Relaxed structures from a DFT study of Sb on Te's site in MoTe2 (P63/mmc)

They can include metastable forms and reference structures, such as a clean host or a free molecule. Learned potentials proposed many of the starting structures, and made any amorphous part.

A periodic cell (Mo18SbTe35, charge -1), relaxed in r2SCAN+rVV10:
54
Lattice="10.6266 0 0 5.3133 9.2029 0 0 0 14.1809" pbc="T T T"
Te 1.772 1.022 1.754
Te 5.317 1.022 1.752
Te 8.862 1.024 1.754
Te 3.544 4.088 1.752
Te 7.089 4.088 1.752
Te 10.63 4.086 1.754
Te 5.316 7.158 1.751
Te 8.858 7.156 1.752
Te 12.401 7.156 1.752
Mo 3.541 2.038 3.547
Mo 7.083 2.038 3.546
Mo 5.312 5.107 3.544
Mo 8.855 5.105 3.547
Mo 12.395 5.106 3.547
Mo 7.083 8.174 3.546
Mo 10.625 8.174 3.546
Mo 14.167 8.175 3.546
Mo 10.625 2.039 3.554
Te 1.776 1.02 5.348
Te 5.317 1.02 5.342
Te 8.858 1.02 5.349
Te 3.547 4.089 5.341
Te 7.087 4.089 5.34
Te 10.631 4.088 5.348
Te 5.316 7.155 5.34
Te 8.859 7.156 5.34
Te 12.401 7.157 5.342
Te 3.524 2.04 8.838
Te 7.1 2.042 8.839
Sb 10.625 2.041 8.767
Te 5.311 5.108 8.833
Te 8.859 5.093 8.846
Te 12.388 5.094 8.841
Te 7.073 8.188 8.848
Te 10.624 8.177 8.845
Te 14.178 8.191 8.839
Mo 1.77 1.028 10.64
Mo 5.318 1.028 10.63
Mo 8.87 1.029 10.639
Mo 3.555 4.094 10.626
Mo 7.077 4.095 10.629
Mo 10.63 4.085 10.641
Mo 5.314 7.146 10.629
Mo 8.858 7.156 10.633
Mo 12.406 7.16 10.63
Te 3.543 2.044 12.42
Te 7.082 2.044 12.421
Te 10.628 2.042 12.422
Te 5.309 5.105 12.427
Te 8.848 5.104 12.42
Te 12.402 5.108 12.418
Te 7.078 8.172 12.418
Te 10.626 8.177 12.417
Te 14.171 8.174 12.422

A periodic cell (Mo18SbTe35, charge +1), relaxed in r2SCAN+rVV10:
54
Lattice="10.6266 0 0 5.3133 9.2029 0 0 0 14.1809" pbc="T T T"
Te 1.773 1.021 1.786
Te 5.314 1.023 1.797
Te 8.857 1.023 1.789
Te 3.541 4.089 1.798
Te 7.086 4.088 1.798
Te 10.628 4.09 1.787
Te 5.313 7.159 1.798
Te 8.855 7.156 1.797
Te 12.399 7.158 1.797
Mo 3.536 2.037 3.602
Mo 7.087 2.036 3.604
Mo 10.625 2.041 3.593
Mo 5.31 5.107 3.601
Mo 8.858 5.103 3.601
Mo 12.389 5.105 3.602
Mo 7.08 8.181 3.601
Mo 10.624 8.175 3.6
Mo 14.165 8.182 3.604
Te 1.764 1.03 5.388
Te 5.316 1.022 5.38
Te 8.874 1.032 5.393
Te 3.544 4.09 5.376
Te 7.088 4.089 5.378
Te 10.631 4.076 5.391
Te 5.316 7.16 5.377
Te 8.858 7.157 5.376
Te 12.4 7.158 5.379
Te 3.532 2.044 8.774
Te 7.085 2.042 8.772
Sb 10.627 2.039 8.756
Te 5.311 5.111 8.769
Te 8.851 5.105 8.778
Te 12.391 5.103 8.774
Te 7.078 8.18 8.776
Te 10.622 8.175 8.779
Te 14.167 8.18 8.773
Mo 8.86 1.025 10.545
Mo 3.552 4.096 10.549
Mo 7.08 4.093 10.55
Mo 1.784 1.021 10.55
Mo 5.32 1.031 10.552
Mo 10.63 4.103 10.551
Mo 5.315 7.153 10.55
Mo 8.858 7.16 10.557
Mo 12.409 7.158 10.554
Te 10.631 2.044 12.334
Te 3.547 2.047 12.36
Te 7.087 2.047 12.359
Te 5.311 5.107 12.363
Te 8.849 5.11 12.36
Te 12.403 5.111 12.36
Te 7.083 8.174 12.36
Te 10.629 8.179 12.356
Te 14.175 8.175 12.361

A periodic cell (Mo18SbTe35, net moment 1 μB), relaxed in r2SCAN+rVV10:
54
Lattice="10.6266 0 0 5.3133 9.2029 0 0 0 14.1809" pbc="T T T"
Te 1.777 1.017 1.772
Te 5.319 1.017 1.773
Te 8.861 1.018 1.773
Te 3.547 4.085 1.775
Te 7.089 4.084 1.774
Te 10.632 4.085 1.771
Te 5.317 7.152 1.774
Te 8.861 7.153 1.773
Te 12.403 7.153 1.774
Mo 3.543 2.035 3.574
Mo 7.087 2.035 3.575
Mo 10.628 2.037 3.572
Mo 5.315 5.104 3.574
Mo 8.859 5.103 3.573
Mo 12.397 5.104 3.575
Mo 7.085 8.173 3.573
Mo 10.628 8.172 3.573
Mo 14.17 8.174 3.575
Te 1.772 1.021 5.367
Te 5.319 1.018 5.365
Te 8.867 1.023 5.369
Te 3.547 4.085 5.363
Te 7.091 4.085 5.363
Te 10.631 4.081 5.368
Te 5.319 7.154 5.364
Te 8.861 7.154 5.363
Te 12.402 7.154 5.365
Te 3.522 2.033 8.821
Te 7.084 2.033 8.818
Sb 10.621 2.034 8.79
Te 5.302 5.1 8.815
Te 8.847 5.093 8.826
Te 12.381 5.092 8.821
Te 7.068 8.173 8.825
Te 10.615 8.168 8.827
Te 14.163 8.176 8.82
Mo 1.77 1.009 10.612
Mo 5.31 1.02 10.607
Mo 8.856 1.019 10.608
Mo 3.543 4.085 10.602
Mo 7.069 4.081 10.604
Mo 10.62 4.086 10.612
Mo 5.303 7.141 10.604
Mo 8.848 7.149 10.611
Mo 12.398 7.148 10.608
Te 3.538 2.038 12.405
Te 7.077 2.035 12.406
Te 10.621 2.034 12.393
Te 5.301 5.098 12.406
Te 8.838 5.098 12.406
Te 12.396 5.102 12.406
Te 7.069 8.159 12.407
Te 10.62 8.168 12.401
Te 14.164 8.168 12.404

A periodic cell (Mo38SbTe75, net moment 1 μB), relaxed in r2SCAN+rVV10:
114
Lattice="-12.3977 -9.2029 0 -14.1688 6.1353 0 -7.0844 0 -14.1809" pbc="T T T"
Te -17.709 -8.178 -12.411
Te -26.564 -5.113 -12.422
Te -23.02 -5.114 -12.414
Te -19.481 -5.113 -12.41
Te -15.941 -5.111 -12.412
Te -28.338 -2.043 -12.417
Te -24.795 -2.044 -12.42
Te -21.252 -2.047 -12.415
Te -17.711 -2.046 -12.415
Te -14.167 -2.044 -12.416
Te -10.623 -2.042 -12.413
Te -26.566 1.027 -12.418
Te -23.022 1.024 -12.418
Te -19.481 1.023 -12.419
Te -15.938 1.022 -12.419
Te -12.393 1.024 -12.415
Te -8.853 1.024 -12.41
Te -21.251 4.094 -12.413
Te -17.709 4.091 -12.418
Mo -19.478 -7.157 -10.605
Mo -15.937 -7.156 -10.609
Mo -28.333 -4.089 -10.619
Mo -24.793 -4.088 -10.618
Mo -21.25 -4.089 -10.608
Mo -17.711 -4.089 -10.607
Mo -14.166 -4.088 -10.613
Mo -26.563 -1.02 -10.618
Mo -23.022 -1.021 -10.618
Mo -19.48 -1.02 -10.614
Mo -15.938 -1.02 -10.615
Mo -12.395 -1.021 -10.612
Mo -8.851 -1.019 -10.607
Mo -24.792 2.047 -10.615
Mo -21.25 2.046 -10.615
Mo -17.708 2.047 -10.618
Mo -14.166 2.047 -10.618
Mo -10.622 2.046 -10.607
Mo -19.476 5.115 -10.61
Te -17.71 -8.178 -8.809
Te -23.027 -5.109 -8.817
Te -19.482 -5.116 -8.808
Te -15.937 -5.111 -8.816
Te -12.394 -5.113 -8.819
Te -28.332 -2.046 -8.82
Te -24.794 -2.044 -8.821
Te -21.254 -2.04 -8.818
Te -17.711 -2.041 -8.817
Te -14.169 -2.044 -8.817
Te -10.626 -2.045 -8.816
Te -23.022 1.023 -8.82
Te -19.478 1.024 -8.819
Te -15.938 1.025 -8.821
Te -12.399 1.024 -8.817
Te -8.85 1.026 -8.808
Te -21.249 4.09 -8.818
Te -17.704 4.089 -8.819
Te -14.167 4.091 -8.821
Sb -19.488 -7.163 -5.393
Te -15.956 -7.16 -5.365
Te -12.409 -7.161 -5.362
Te -24.816 -4.088 -5.361
Te -21.263 -4.102 -5.364
Te -17.721 -4.101 -5.364
Te -14.167 -4.088 -5.364
Te -10.63 -4.095 -5.362
Te -23.036 -1.032 -5.362
Te -19.49 -1.035 -5.36
Te -15.944 -1.025 -5.362
Te -12.397 -1.02 -5.361
Te -8.856 -1.021 -5.363
Te -5.326 -1.023 -5.363
Te -21.26 2.029 -5.363
Te -17.721 2.039 -5.359
Te -14.179 2.048 -5.36
Te -10.627 2.047 -5.363
Te -15.958 5.113 -5.358
Mo -14.178 -8.18 -3.564
Mo -23.047 -5.11 -3.572
Mo -19.491 -5.112 -3.572
Mo -15.939 -5.111 -3.577
Mo -12.403 -5.116 -3.567
Mo -8.864 -5.122 -3.566
Mo -21.267 -2.053 -3.567
Mo -17.714 -2.051 -3.569
Mo -10.631 -2.053 -3.57
Mo -7.092 -2.064 -3.575
Mo -24.809 -2.047 -3.562
Mo -14.171 -2.045 -3.57
Mo -19.49 1.009 -3.565
Mo -15.948 1.019 -3.564
Mo -12.409 1.024 -3.568
Mo -8.87 1.015 -3.572
Mo -5.318 1.016 -3.569
Mo -17.725 4.081 -3.564
Mo -14.186 4.09 -3.562
Te -15.949 -7.153 -1.768
Te -12.409 -7.158 -1.763
Te -24.808 -4.094 -1.764
Te -21.266 -4.098 -1.768
Te -17.712 -4.097 -1.77
Te -14.175 -4.092 -1.769
Te -10.632 -4.093 -1.767
Te -7.09 -4.099 -1.767
Te -23.033 -1.029 -1.765
Te -19.488 -1.035 -1.768
Te -15.943 -1.029 -1.768
Te -12.399 -1.023 -1.771
Te -8.857 -1.03 -1.771
Te -5.328 -1.03 -1.768
Te -17.72 2.039 -1.765
Te -14.177 2.044 -1.765
Te -10.636 2.047 -1.768
Te -7.093 2.041 -1.786
Te -15.956 5.113 -1.765

A periodic cell (Mo38SbTe75, charge -1), relaxed in r2SCAN+rVV10:
114
Lattice="-12.3977 -9.2029 0 -14.1688 6.1353 0 -7.0844 0 -14.1809" pbc="T T T"
Te -17.713 -8.181 -12.425
Te -26.567 -5.114 -12.43
Te -23.023 -5.113 -12.427
Te -19.482 -5.116 -12.423
Te -15.94 -5.114 -12.427
Te -28.338 -2.046 -12.429
Te -24.796 -2.045 -12.429
Te -21.253 -2.047 -12.428
Te -17.71 -2.048 -12.428
Te -14.168 -2.047 -12.428
Te -10.624 -2.045 -12.428
Te -26.566 1.023 -12.428
Te -23.025 1.022 -12.43
Te -19.482 1.021 -12.43
Te -15.939 1.022 -12.429
Te -12.395 1.022 -12.427
Te -8.854 1.024 -12.424
Te -21.254 4.09 -12.427
Te -17.711 4.088 -12.429
Mo -19.482 -7.159 -10.624
Mo -15.94 -7.159 -10.631
Mo -28.339 -4.092 -10.632
Mo -24.797 -4.09 -10.633
Mo -21.254 -4.091 -10.63
Mo -17.711 -4.092 -10.63
Mo -14.169 -4.091 -10.631
Mo -26.567 -1.023 -10.632
Mo -23.025 -1.023 -10.632
Mo -19.482 -1.024 -10.632
Mo -15.94 -1.024 -10.632
Mo -12.397 -1.024 -10.631
Mo -8.855 -1.023 -10.631
Mo -24.795 2.045 -10.632
Mo -21.253 2.043 -10.632
Mo -17.712 2.043 -10.632
Mo -14.169 2.044 -10.632
Mo -10.627 2.045 -10.63
Mo -19.481 5.111 -10.631
Te -17.709 -8.182 -8.83
Te -23.026 -5.112 -8.834
Te -19.482 -5.113 -8.829
Te -15.939 -5.113 -8.833
Te -12.397 -5.113 -8.835
Te -28.338 -2.046 -8.835
Te -24.796 -2.045 -8.836
Te -21.254 -2.045 -8.834
Te -17.711 -2.046 -8.835
Te -14.169 -2.046 -8.834
Te -10.626 -2.045 -8.834
Te -23.024 1.022 -8.835
Te -19.482 1.02 -8.836
Te -15.94 1.022 -8.835
Te -12.397 1.021 -8.834
Te -8.856 1.022 -8.829
Te -21.252 4.089 -8.835
Te -17.711 4.088 -8.833
Te -14.169 4.09 -8.836
Sb -19.483 -7.158 -5.397
Te -15.967 -7.155 -5.338
Te -12.406 -7.155 -5.344
Te -24.801 -4.089 -5.344
Te -21.244 -4.112 -5.336
Te -17.722 -4.11 -5.337
Te -14.167 -4.085 -5.344
Te -10.622 -4.086 -5.345
Te -23.025 -1.03 -5.344
Te -19.483 -1.033 -5.341
Te -15.94 -1.026 -5.343
Te -12.388 -1.017 -5.34
Te -8.842 -1.003 -5.336
Te -5.327 -1.004 -5.335
Te -21.254 2.04 -5.343
Te -17.716 2.046 -5.343
Te -14.166 2.048 -5.343
Te -10.603 2.047 -5.337
Te -15.952 5.118 -5.34
Mo -12.395 -5.108 -3.55
Mo -15.94 1.023 -3.551
Mo -14.175 -8.174 -3.546
Mo -23.035 -5.108 -3.546
Mo -19.482 -5.12 -3.528
Mo -15.932 -5.106 -3.547
Mo -8.855 -5.118 -3.549
Mo -21.257 -2.05 -3.545
Mo -7.085 -2.056 -3.545
Mo -24.802 -2.044 -3.55
Mo -17.708 -2.049 -3.545
Mo -14.164 -2.042 -3.548
Mo -10.621 -2.045 -3.545
Mo -19.483 1.016 -3.549
Mo -12.396 1.028 -3.546
Mo -8.85 1.027 -3.527
Mo -5.32 1.026 -3.528
Mo -17.717 4.089 -3.545
Mo -14.175 4.095 -3.548
Te -12.402 -7.153 -1.755
Te -24.804 -4.086 -1.751
Te -14.163 -4.085 -1.751
Te -10.623 -4.091 -1.753
Te -7.084 -4.099 -1.751
Te -23.03 -1.027 -1.753
Te -19.483 -1.029 -1.753
Te -15.938 -1.021 -1.754
Te -12.393 -1.018 -1.753
Te -17.713 2.042 -1.755
Te -14.171 2.048 -1.755
Te -15.948 5.117 -1.753
Te -15.94 -7.148 -1.746
Te -21.263 -4.092 -1.746
Te -17.703 -4.091 -1.746
Te -8.851 -1.028 -1.746
Te -5.319 -1.029 -1.745
Te -7.085 2.045 -1.742
Te -10.632 2.053 -1.745

A periodic cell (Mo18SbTe35, net moment 1 μB), relaxed in HSE06:
54
Lattice="10.6266 0 0 5.3133 9.2029 0 0 0 14.1809" pbc="T T T"
Te 1.777 1.017 1.804
Te 5.319 1.018 1.806
Te 8.86 1.017 1.805
Te 3.546 4.084 1.807
Te 7.089 4.083 1.806
Te 10.632 4.085 1.804
Te 5.317 7.152 1.807
Te 8.86 7.152 1.805
Te 12.403 7.153 1.806
Mo 3.542 2.035 3.58
Mo 7.087 2.034 3.58
Mo 10.628 2.037 3.576
Mo 5.314 5.103 3.579
Mo 8.858 5.102 3.578
Mo 12.396 5.103 3.58
Mo 7.084 8.173 3.579
Mo 10.627 8.172 3.578
Mo 14.169 8.174 3.58
Te 1.771 1.021 5.35
Te 5.319 1.018 5.346
Te 3.547 4.086 5.346
Te 7.09 4.086 5.346
Te 5.319 7.154 5.346
Te 8.861 7.154 5.344
Te 12.403 7.154 5.346
Te 8.868 1.023 5.351
Te 10.631 4.08 5.35
Te 3.523 2.032 8.837
Te 7.081 2.033 8.835
Sb 10.62 2.035 8.808
Te 5.303 5.1 8.832
Te 8.845 5.095 8.843
Te 12.383 5.093 8.838
Te 7.069 8.171 8.842
Te 10.615 8.167 8.845
Te 14.163 8.175 8.836
Mo 1.771 1.009 10.607
Mo 5.311 1.022 10.602
Mo 8.856 1.019 10.601
Mo 3.543 4.085 10.596
Mo 7.07 4.082 10.598
Mo 10.621 4.089 10.608
Mo 5.305 7.141 10.598
Mo 8.848 7.149 10.606
Mo 12.4 7.149 10.603
Te 3.538 2.038 12.374
Te 7.076 2.037 12.375
Te 10.621 2.034 12.364
Te 5.302 5.097 12.374
Te 8.837 5.099 12.375
Te 12.397 5.101 12.374
Te 7.07 8.16 12.376
Te 10.619 8.168 12.369
Te 14.165 8.166 12.374

A periodic cell (Mo18SbTe35, charge -1), relaxed in HSE06:
54
Lattice="10.6266 0 0 5.3133 9.2029 0 0 0 14.1809" pbc="T T T"
Te 1.771 1.022 1.776
Te 5.316 1.021 1.773
Te 8.861 1.023 1.776
Te 3.543 4.088 1.774
Te 7.088 4.087 1.773
Te 10.63 4.085 1.776
Te 5.315 7.157 1.773
Te 8.858 7.155 1.773
Te 12.4 7.156 1.774
Mo 3.541 2.038 3.547
Mo 7.084 2.038 3.546
Mo 5.312 5.108 3.544
Mo 8.856 5.106 3.546
Mo 12.396 5.107 3.547
Mo 7.083 8.175 3.546
Mo 10.626 8.175 3.546
Mo 14.167 8.176 3.546
Mo 10.626 2.039 3.554
Te 1.775 1.019 5.326
Te 5.316 1.019 5.321
Te 8.857 1.02 5.328
Te 3.546 4.088 5.319
Te 7.086 4.088 5.318
Te 10.63 4.087 5.327
Te 5.315 7.155 5.318
Te 8.858 7.155 5.319
Te 12.4 7.156 5.32
Sb 10.626 2.042 8.788
Te 3.525 2.041 8.86
Te 7.101 2.042 8.861
Te 5.312 5.108 8.855
Te 8.86 5.094 8.868
Te 12.389 5.095 8.863
Te 7.074 8.189 8.87
Te 10.625 8.177 8.867
Te 14.179 8.192 8.861
Mo 1.769 1.028 10.64
Mo 5.317 1.027 10.63
Mo 8.87 1.028 10.639
Mo 3.555 4.093 10.626
Mo 7.077 4.094 10.629
Mo 10.63 4.084 10.641
Mo 5.314 7.145 10.629
Mo 8.857 7.155 10.633
Mo 12.406 7.159 10.63
Te 3.544 2.045 12.398
Te 7.083 2.045 12.399
Te 10.629 2.043 12.4
Te 5.31 5.106 12.405
Te 8.849 5.105 12.399
Te 12.403 5.109 12.396
Te 7.078 8.172 12.396
Te 10.627 8.177 12.395
Te 14.172 8.175 12.4

A periodic cell (Mo18SbTe35, charge +1), relaxed in HSE06:
54
Lattice="10.6266 0 0 5.3133 9.2029 0 0 0 14.1809" pbc="T T T"
Te 1.776 1.02 1.874
Te 5.315 1.022 1.876
Te 8.854 1.019 1.875
Te 3.541 4.087 1.879
Te 7.083 4.086 1.877
Te 10.628 4.093 1.872
Te 5.312 7.154 1.877
Te 8.855 7.156 1.875
Te 12.399 7.157 1.876
Mo 10.624 2.042 3.643
Mo 3.538 2.037 3.658
Mo 7.084 2.038 3.657
Mo 5.309 5.105 3.659
Mo 8.853 5.105 3.653
Mo 12.391 5.107 3.657
Mo 7.08 8.177 3.654
Mo 10.623 8.177 3.653
Mo 14.165 8.178 3.657
Te 1.761 1.028 5.414
Te 5.317 1.024 5.414
Te 8.874 1.032 5.415
Te 3.543 4.089 5.415
Te 7.091 4.089 5.415
Te 10.627 4.078 5.413
Te 5.317 7.16 5.414
Te 8.858 7.158 5.412
Te 12.401 7.16 5.414
Te 3.537 2.041 8.74
Te 7.083 2.042 8.74
Sb 10.627 2.048 8.735
Te 5.31 5.11 8.74
Te 8.849 5.111 8.748
Te 12.395 5.108 8.742
Te 7.08 8.175 8.748
Te 14.168 8.18 8.742
Te 10.623 8.178 8.757
Mo 1.792 1.015 10.498
Mo 5.32 1.037 10.497
Mo 8.855 1.024 10.492
Mo 3.551 4.093 10.492
Mo 7.08 4.091 10.494
Mo 10.631 4.112 10.497
Mo 5.314 7.153 10.494
Mo 8.854 7.158 10.504
Mo 12.414 7.157 10.498
Te 3.548 2.047 12.276
Te 7.085 2.047 12.278
Te 10.631 2.046 12.254
Te 5.311 5.107 12.274
Te 8.848 5.109 12.278
Te 12.407 5.111 12.277
Te 7.079 8.169 12.279
Te 10.63 8.179 12.267
Te 14.174 8.176 12.276

A periodic cell (Mo18SbTe35, net moment 1 μB), relaxed in DD-RSH-CAM:
54
Lattice="10.6266 0 0 5.3133 9.2029 0 0 0 14.1809" pbc="T T T"
Te 1.777 1.018 1.8
Te 5.319 1.018 1.802
Te 8.861 1.018 1.801
Te 3.546 4.085 1.803
Te 7.089 4.083 1.802
Te 10.632 4.086 1.799
Te 5.317 7.153 1.802
Te 8.86 7.152 1.801
Te 12.403 7.153 1.802
Mo 3.542 2.034 3.581
Mo 7.086 2.034 3.581
Mo 10.628 2.037 3.577
Mo 5.314 5.103 3.58
Mo 8.858 5.102 3.579
Mo 12.396 5.103 3.58
Mo 7.084 8.173 3.579
Mo 10.627 8.172 3.579
Mo 14.169 8.174 3.581
Te 3.547 4.086 5.349
Te 7.091 4.086 5.349
Te 5.319 7.154 5.349
Te 8.861 7.154 5.348
Te 1.771 1.021 5.354
Te 5.319 1.018 5.351
Te 8.868 1.023 5.356
Te 10.631 4.08 5.354
Te 12.403 7.154 5.35
Te 3.522 2.032 8.833
Te 7.081 2.033 8.831
Sb 10.619 2.035 8.798
Te 5.302 5.1 8.829
Te 8.845 5.094 8.839
Te 12.382 5.092 8.834
Te 7.069 8.172 8.838
Te 10.615 8.167 8.842
Te 14.162 8.175 8.832
Mo 1.772 1.009 10.608
Mo 5.312 1.022 10.601
Mo 8.855 1.019 10.601
Mo 3.543 4.085 10.595
Mo 7.07 4.082 10.598
Mo 10.621 4.09 10.608
Mo 5.305 7.142 10.598
Mo 8.848 7.149 10.606
Mo 12.4 7.149 10.602
Te 3.538 2.037 12.378
Te 7.076 2.037 12.38
Te 10.621 2.033 12.367
Te 5.301 5.097 12.379
Te 8.837 5.098 12.38
Te 12.397 5.101 12.379
Te 7.07 8.159 12.38
Te 10.619 8.168 12.373
Te 14.165 8.165 12.379

A periodic cell (Mo18SbTe35, charge -1), relaxed in DD-RSH-CAM:
54
Lattice="10.6266 0 0 5.3133 9.2029 0 0 0 14.1809" pbc="T T T"
Te 1.771 1.022 1.772
Te 5.316 1.021 1.769
Te 8.861 1.023 1.772
Te 3.543 4.088 1.77
Te 7.088 4.087 1.769
Te 10.63 4.085 1.772
Te 5.316 7.158 1.769
Te 8.858 7.155 1.769
Te 12.4 7.156 1.77
Mo 3.541 2.038 3.547
Mo 7.084 2.038 3.546
Mo 5.312 5.108 3.544
Mo 8.856 5.106 3.546
Mo 12.396 5.107 3.547
Mo 7.083 8.175 3.546
Mo 10.625 8.175 3.546
Mo 14.167 8.176 3.546
Mo 10.626 2.039 3.554
Te 1.775 1.019 5.33
Te 5.316 1.02 5.324
Te 8.858 1.02 5.332
Te 3.546 4.089 5.323
Te 7.086 4.088 5.322
Te 10.63 4.088 5.331
Te 5.316 7.155 5.322
Te 8.859 7.156 5.323
Te 12.4 7.156 5.324
Sb 10.625 2.041 8.784
Te 3.525 2.041 8.856
Te 7.101 2.042 8.857
Te 5.312 5.108 8.851
Te 8.86 5.094 8.864
Te 12.388 5.095 8.859
Te 7.074 8.188 8.866
Te 10.625 8.177 8.863
Te 14.178 8.192 8.857
Mo 1.769 1.028 10.641
Mo 5.317 1.027 10.63
Mo 8.87 1.029 10.639
Mo 3.555 4.093 10.626
Mo 7.077 4.094 10.629
Mo 10.63 4.084 10.641
Mo 5.314 7.145 10.629
Mo 8.857 7.155 10.633
Mo 12.406 7.159 10.63
Te 3.544 2.044 12.402
Te 7.083 2.044 12.403
Te 10.628 2.042 12.404
Te 5.31 5.106 12.409
Te 8.849 5.105 12.403
Te 12.403 5.109 12.4
Te 7.078 8.172 12.4
Te 10.627 8.177 12.399
Te 14.172 8.174 12.404

A periodic cell (Mo18SbTe35, charge +1), relaxed in DD-RSH-CAM:
54
Lattice="10.6266 0 0 5.3133 9.2029 0 0 0 14.1809" pbc="T T T"
Te 1.776 1.02 1.866
Te 5.315 1.022 1.868
Te 8.853 1.02 1.868
Te 3.541 4.088 1.872
Te 7.083 4.087 1.87
Te 10.628 4.094 1.865
Te 5.311 7.154 1.87
Te 8.855 7.157 1.867
Te 12.399 7.157 1.869
Mo 10.624 2.042 3.641
Mo 3.538 2.037 3.656
Mo 7.084 2.037 3.655
Mo 5.309 5.105 3.657
Mo 8.853 5.105 3.652
Mo 12.391 5.107 3.655
Mo 7.08 8.177 3.652
Mo 10.623 8.176 3.652
Mo 14.165 8.178 3.655
Te 1.762 1.028 5.415
Te 5.318 1.023 5.416
Te 8.874 1.032 5.417
Te 3.544 4.089 5.416
Te 7.092 4.088 5.416
Te 10.627 4.078 5.415
Te 5.318 7.16 5.415
Te 8.859 7.158 5.413
Te 12.402 7.16 5.416
Te 3.535 2.042 8.738
Te 7.084 2.042 8.739
Sb 10.626 2.048 8.723
Te 5.309 5.11 8.74
Te 8.849 5.11 8.747
Te 12.393 5.107 8.74
Te 7.079 8.177 8.747
Te 14.167 8.182 8.741
Te 10.622 8.178 8.756
Mo 1.795 1.014 10.502
Mo 5.32 1.037 10.498
Mo 8.853 1.023 10.496
Mo 3.551 4.093 10.494
Mo 7.081 4.091 10.497
Mo 10.632 4.114 10.5
Mo 5.314 7.154 10.496
Mo 8.853 7.157 10.506
Mo 12.414 7.157 10.5
Te 3.549 2.046 12.285
Te 7.084 2.046 12.287
Te 10.631 2.044 12.257
Te 5.311 5.106 12.281
Te 8.848 5.109 12.286
Te 12.407 5.111 12.285
Te 7.08 8.168 12.287
Te 10.63 8.178 12.273
Te 14.173 8.175 12.284
